Monoclinic CoAl2Ni from first principles

CoAl2Ni was built from CoPt2Ni (Cm; itself made from Co by substitution) by replacing Pt by Al.

PBEsol: plane-wave DFT (GPAW), gave the structure
SevenNet-l3i5: machine-learned potential, relaxed for itself

Computing times, on virtual CPUs of a shared server
Method | k-points | One run
PBEsol (GPAW) | 14×14×8 | 94 s on 8 CPUs
SevenNet-l3i5 | n/a | under 1 s on 1 CPU
One run is the wall time to compute the 4-atom cell from scratch, at fixed geometry with those k-points, plus any analysis of its bands, orbitals and charges, which differs between methods.

The density of states is a broadened average over interpolated bands, and can be 20% or more from the value at the Fermi level itself. The properties listed below are for a state with no moment on Co or Ni. The Fermi velocity is from interpolated bands, which at times puts it 10 to 20% too low.

Property | PBEsol | SevenNet-l3i5
Formation energy (eV/atom) | −0.512 | −0.603
Volume per atom (Å³) | 11.83 | 12.16
Bulk modulus (GPa) | n/a | 176
Density of states at E_F (states/eV per atom) | 0.52 | n/a
Mean Fermi velocity (10⁵ m/s) | 3.3 | n/a

It has no band gap in PBEsol, and the states at the Fermi level are mainly Co d and Ni d.

A sample of this composition has been made, with a cell that fits Pm-3m (Muralikrishna et al., 2020).

At 0 K, SevenNet-l3i5 finds no imaginary vibration in a supercell of 64 atoms.

The crystal is monoclinic (Cm). Its primitive cell in fractional coordinates:
a, b, c = 4.599, 4.599, 4.085 Å; α, β, γ = 106.28°, 106.28°, 34.95°
Co 0.002 0.002 0.0572
Ni 0.2493 0.2493 0.6954
Al 0.5082 0.5082 0.5592
Al 0.7404 0.7404 0.1882